Computed properties of La2FeSnS6 (Fm-3m)

This crystal was derived from La2NiTiS6 (Fm-3m; itself made from La2CoTiO6 by substitution) by replacing Ni by Fe, then replacing Ti by Sn.

How was it computed?
PBEsol: plane-wave DFT (our DFT code), gave the structure
HSEsol: hybrid DFT (our DFT code), at the PBEsol geometry

Computing times, on virtual CPUs of a shared Intel Xeon (Granite Rapids) server
Method | k-points | One run
PBEsol (our DFT code) | 6×6×6 | 72 s on 1 CPU
LAK (VASP) | 6×6×6 | not given
HSEsol (our DFT code) | 4×4×4 | 7.1 min on 4 CPUs
One run is the wall time to compute the 10-atom cell from scratch, at fixed geometry with those k-points, plus any analysis of its bands, orbitals and charges, which differs between methods.

A machine-learned potential finds that this structure, once disturbed, distorts and gains at least 269 meV per atom. The density of states is a broadened average over interpolated bands, and can be 20% or more from the value at the Fermi level itself. The formation energy's elemental references include the S8 molecule. Bulk La2FeSnS6 was computed with parallel spins. At its relaxed geometry under PBEsol, the lower of two antiparallel starts ends about 45 meV per magnetic atom higher, and no other order was tried.

Where are the atoms?
The crystal is cubic (Fm-3m). Its primitive cell in JSON:
{"lattice_angstrom": [[0.0, 4.6999, 4.6999], [4.6999, 0.0, 4.6999], [4.6999, 4.6999, 0.0]], "species": ["S", "S", "S", "S", "S", "S", "Sn", "Fe", "La", "La"], "fractional": [[0.2637, 0.7363, 0.2637], [0.2637, 0.7363, 0.7363], [0.7363, 0.2637, 0.7363], [0.7363, 0.2637, 0.2637], [0.7363, 0.7363, 0.2637], [0.2637, 0.2637, 0.7363], [0.0, 0.0, 0.0], [0.5, 0.5, 0.5], [0.75, 0.75, 0.75], [0.25, 0.25, 0.25]]}

What does the calculation predict?
Property | PBEsol | HSEsol
Formation energy (eV/atom) | −1.041 | n/a
Spin moment per atom (μB) | 0.17 | 0.42
Volume per atom (Å³) | 20.76 | n/a
Density of states at E_F (states/eV per atom) | 0.60 | n/a

It has no band gap in PBEsol, and the states at the Fermi level are mainly Fe d. LAK in the program VASP disagrees on the density of states at E_F, giving 0.37 states/eV per atom.

What is known of its stability?
At 0 K, the machine-learned potential MACE-MPA-0 finds it unstable, with imaginary vibration at the zone centre (down to 166i cm⁻¹).